Relaxed structures: FeO

In FeO, a fraction x of the Fe atoms was replaced by Cd. Every composition used one cell of 8 atoms with 4 of these sites, and the atoms and the lattice relaxed.

CdO (P42/mmc), relaxed in PBE:
{"group": "P4_2/mmc", "cell": {"a": 3.356, "c": 5.915}, "sites": [["Cd", "2c", 0, 0.5, 0], ["O", "2f", 0.5, 0.5, 0.25]]}
